CdSbSnCl (Pmmn)

CdSbSnCl was modelled from CdSbSnBr (Pmn21; itself made from InS by substitution) by replacing Br by Cl.

The geometry is from PBEsol (420 eV cutoff) under symmetry constraints. Values from the machine-learned potential PET-OMAD-S follow a separate relaxation.

Computing times, on virtual CPUs of a shared Intel Xeon (Granite Rapids) server
Method | k-points | One run
PBEsol | 9×3×9 | 2 min on 1 CPU
PET-OMAD-S | n/a | under 1 s on 1 CPU
One run is the wall time to compute the 8-atom cell from scratch, at fixed geometry with those k-points, plus any analysis of its bands, orbitals and charges, which differs between methods.

A machine-learned potential finds that this structure, once disturbed, distorts and gains at least 31 meV per atom. The density of states is a broadened average over interpolated bands, and can be 20% or more from the value at the Fermi level itself.

The crystal is orthorhombic (Pmmn). Its primitive cell in extended XYZ format, in Å:
8
Lattice="0 0 -3.9897 0 -12.2001 0 -4.2822 0 0" pbc="T T T"
Cl -3.212 -1.151 0
Cl -1.071 -11.049 -1.995
Cd -1.071 -7.333 0
Cd -3.212 -4.867 -1.995
Sn -3.212 -10.171 0
Sn -1.071 -2.029 -1.995
Sb -1.071 -4.385 0
Sb -3.212 -7.816 -1.995

Method | Formation energy (eV/atom) | Volume per atom (Å³) | Density of states at E_F (states/eV per atom)
PBEsol | −0.293 | 26.05 | 0.25
PET-OMAD-S | −0.300 | 25.98 | n/a

It has no band gap in PBEsol.

At 0 K, PET-OMAD-S finds it unstable, with imaginary vibration at the zone centre (down to 41i cm⁻¹).